Relaxed structures from a DFT study of Be on Cu's site in Cu2O (Pn-3m)

They can include metastable forms and reference structures, such as a clean host or a free molecule. Learned potentials proposed many of the starting structures, and made any amorphous part.

A periodic cell (BeCu35O18, charge +1), relaxed in HSE06:
54
Lattice="0 -4.2466 -8.4931 -8.4931 0 4.2466 -4.2466 8.4931 0" pbc="T T T"
Be -4.307 4.214 -8.395
O -3.182 1.06 -7.425
Cu -6.376 -0.016 -6.355
Cu -2.115 -0.011 -6.36
Cu -6.396 4.246 -6.354
Cu -4.277 -2.132 -6.343
Cu -4.246 2.099 -6.343
O -5.358 -1.101 -5.251
O -1.024 -1.088 -5.326
O -9.532 3.182 -5.298
O -5.306 3.191 -5.312
Cu -6.488 -2.226 -4.299
Cu -2.096 -2.106 -4.226
Cu -8.494 -0.004 -4.238
Cu -4.249 -0.049 -4.208
Cu -10.588 2.106 -4.239
Cu -6.369 2.123 -4.239
Cu -2.125 2.113 -4.238
Cu -8.486 4.261 -4.217
Cu -4.262 4.261 -4.223
O -7.66 -3.403 -3.375
O -3.14 1 -3.161
O -7.448 1.073 -3.17
O -7.408 5.328 -3.16
Cu -8.557 -2.216 -2.195
Cu -10.727 4.185 -2.193
Cu -6.397 -0.022 -2.131
Cu -8.518 2.143 -2.108
Cu -4.224 2.087 -2.13
Cu -6.35 4.257 -2.1
Cu -8.499 6.363 -2.11
Cu -2.023 0.054 -2.02
Cu -4.193 6.47 -2.007
O -5.344 -1.092 -1.064
O -9.606 3.225 -1.072
O -5.292 3.161 -1.069
O -5.109 7.638 -0.825
Cu -8.487 -0.011 0.007
Cu -4.263 -0.023 -0.011
Cu -6.369 2.115 0.003
Cu -2.157 2.134 0.008
Cu -4.252 4.24 0.004
Cu -8.504 4.269 -0.014
Cu -10.66 6.352 0.007
Cu -6.283 6.441 0.071
O -7.396 5.315 1.036
O -7.432 1.056 1.083
O -3.21 1.055 1.067
O -11.734 5.343 1.113
Cu -6.341 -0.005 2.12
Cu -8.5 2.148 2.108
Cu -10.639 4.259 2.134
Cu -8.472 6.358 2.12
O -9.571 3.181 3.192

A periodic cell (BeCu35O18, charge -1), relaxed in HSE06:
54
Lattice="0 -4.2466 -8.4931 -8.4931 0 4.2466 -4.2466 8.4931 0" pbc="T T T"
Be -0.219 -3.938 -8.207
O -3.158 1.027 -7.339
Cu -6.2 4.415 -6.591
Cu -4.458 -2.057 -6.348
Cu -2.044 -0.027 -6.298
Cu -4.274 2.054 -6.272
O -9.533 3.098 -5.341
O -5.455 3.091 -5.306
O -0.864 -0.982 -5.239
O -5.379 -0.907 -5.229
Cu -6.358 -2.206 -4.349
Cu -2.006 -2.073 -4.289
Cu -8.648 -0.041 -4.269
Cu -8.451 4.21 -4.323
Cu -4.396 4.231 -4.312
Cu -10.574 2.035 -4.229
Cu -6.485 2.051 -4.214
Cu -4.215 0.016 -4.138
Cu -2.131 2.095 -4.15
O -7.3 -3.55 -3.54
O -7.355 5.309 -3.306
O -7.556 0.981 -3.165
O -3.096 0.974 -3.026
Cu -8.76 -2.304 -2.305
Cu -10.583 4.084 -2.252
Cu -6.455 -0.107 -2.181
Cu -6.337 4.264 -2.18
Cu -8.476 6.295 -2.239
Cu -8.546 2.092 -2.068
Cu -4.218 2.085 -2.061
Cu -4.127 6.566 -2.005
Cu -1.903 0.089 -1.904
O -5.375 -1.22 -1.193
O -5.29 3.229 -1.079
O -9.587 3.182 -0.99
O -4.907 7.723 -0.765
Cu -4.491 -0.061 -0.06
Cu -8.464 4.309 -0.054
Cu -10.738 6.318 -0.088
Cu -6.371 2.212 0.03
Cu -4.236 4.263 0.039
Cu -8.411 0.118 0.118
Cu -6.147 6.567 0.056
Cu -1.938 1.903 0.18
O -7.34 5.421 0.902
O -3.596 1.046 1.049
O -11.896 5.388 0.995
O -7.408 1.217 1.199
Cu -8.45 6.382 2.021
Cu -6.307 0.025 2.124
Cu -8.588 2.285 2.142
Cu -10.816 4.341 2.056
Cu -6.398 4.356 2.099
O -9.798 3.27 3.12

A periodic cell (BeCu35O18, charge +1), relaxed in DD-RSH-CAM:
54
Lattice="0 -4.2466 -8.4931 -8.4931 0 4.2466 -4.2466 8.4931 0" pbc="T T T"
Be -4.356 4.17 -8.301
O -3.189 1.068 -7.425
Cu -6.376 -0.023 -6.354
Cu -2.119 -0.004 -6.356
Cu -4.248 2.113 -6.353
Cu -6.382 4.247 -6.363
Cu -4.27 -2.138 -6.344
O -5.357 -1.11 -5.255
O -1.03 -1.08 -5.317
O -9.538 3.182 -5.301
O -5.302 3.199 -5.317
Cu -6.501 -2.243 -4.315
Cu -2.099 -2.103 -4.223
Cu -4.253 -0.053 -4.209
Cu -8.496 -0.006 -4.241
Cu -10.591 2.106 -4.24
Cu -6.367 2.121 -4.244
Cu -2.124 2.112 -4.239
Cu -8.485 4.258 -4.225
Cu -4.261 4.269 -4.22
O -7.677 -3.418 -3.372
O -3.145 1.004 -3.165
O -7.445 1.065 -3.175
O -7.41 5.324 -3.165
Cu -8.559 -2.208 -2.191
Cu -10.722 4.182 -2.193
Cu -6.393 -0.026 -2.136
Cu -8.513 2.136 -2.112
Cu -4.224 2.093 -2.135
Cu -6.35 4.256 -2.107
Cu -8.497 6.36 -2.116
Cu -2.018 0.071 -2.013
Cu -4.18 6.486 -2.001
O -5.336 -1.093 -1.071
O -9.598 3.216 -1.074
O -5.288 3.169 -1.076
O -5.104 7.649 -0.806
Cu -8.484 -0.006 0.007
Cu -4.261 -0.022 -0.011
Cu -6.363 2.117 -0.004
Cu -2.152 2.137 0.008
Cu -4.25 4.242 0.002
Cu -8.501 4.263 -0.015
Cu -10.653 6.358 0.005
Cu -6.291 6.436 0.067
O -7.399 5.309 1.043
O -7.427 1.062 1.078
O -3.196 1.051 1.065
O -11.729 5.353 1.11
Cu -6.343 -0.003 2.115
Cu -8.499 2.149 2.106
Cu -10.64 4.264 2.133
Cu -8.477 6.356 2.12
O -9.571 3.183 3.19

A periodic cell (BeCu35O18, charge -1), relaxed in DD-RSH-CAM:
54
Lattice="0 -4.2466 -8.4931 -8.4931 0 4.2466 -4.2466 8.4931 0" pbc="T T T"
Be -0.199 -3.985 -8.247
O -3.153 1.033 -7.362
Cu -6.264 4.4 -6.542
Cu -4.462 -2.072 -6.352
Cu -6.39 0.097 -6.376
Cu -2.059 -0.022 -6.313
Cu -4.252 2.052 -6.281
O -0.913 -1.002 -5.252
O -9.513 3.124 -5.326
O -5.4 3.089 -5.288
O -5.365 -0.926 -5.223
Cu -6.374 -2.213 -4.358
Cu -2.021 -2.073 -4.255
Cu -8.614 -0.002 -4.289
Cu -8.429 4.223 -4.307
Cu -4.361 4.22 -4.273
Cu -10.57 2.06 -4.235
Cu -6.449 2.063 -4.207
Cu -2.124 2.114 -4.167
Cu -4.213 0.017 -4.14
O -7.343 -3.54 -3.538
O -7.353 5.311 -3.26
O -7.548 1.016 -3.171
O -3.098 0.997 -3.048
Cu -8.758 -2.328 -2.335
Cu -10.597 4.093 -2.262
Cu -6.479 -0.1 -2.193
Cu -6.322 4.272 -2.15
Cu -8.491 6.3 -2.223
Cu -8.541 2.117 -2.074
Cu -4.205 2.095 -2.061
Cu -4.13 6.559 -1.986
Cu -1.918 0.106 -1.915
O -5.408 -1.217 -1.206
O -5.281 3.221 -1.069
O -9.582 3.205 -1.005
O -4.943 7.713 -0.758
Cu -4.505 -0.075 -0.077
Cu -10.754 6.312 -0.093
Cu -6.366 2.187 0.018
Cu -8.47 4.316 -0.043
Cu -4.22 4.252 0.033
Cu -8.447 0.093 0.088
Cu -6.169 6.553 0.087
Cu -1.995 1.941 0.163
O -7.352 5.403 0.938
O -3.611 1.028 1.037
O -11.872 5.385 1.026
O -7.422 1.175 1.156
Cu -8.444 6.393 2.043
Cu -6.312 0.024 2.128
Cu -8.559 2.267 2.111
Cu -10.767 4.344 2.06
O -9.727 3.279 3.103
